Relaxed structures: Be2SnSiN4

The Be and Si atoms of Be2SnSiN4 were arranged in different patterns on the sites that they share. All patterns used one cell of 16 atoms with 6 of these sites, and the atoms and the lattice relaxed.

Be2SnSiN4 (I-4), relaxed in LDA (GPAW):
{"group": "I-4", "cell": {"a": 4.211, "c": 8.466}, "sites": [["Be", "2a", 0, 0, 0], ["Be", "2c", 0, 0.5, 0.25], ["N", "8g", 0.2191, 0.7272, 0.3862], ["Si", "2b", 0, 0, 0.5], ["Sn", "2d", 0, 0.5, 0.75]]}

Be2SnSiN4 (I-42m), relaxed in LDA (GPAW):
{"group": "I-42m", "cell": {"a": 4.299, "c": 8.118}, "sites": [["Be", "4d", 0, 0.5, 0.25], ["N", "8i", 0.2225, 0.2225, 0.3638], ["Si", "2b", 0, 0, 0.5], ["Sn", "2a", 0, 0, 0]]}
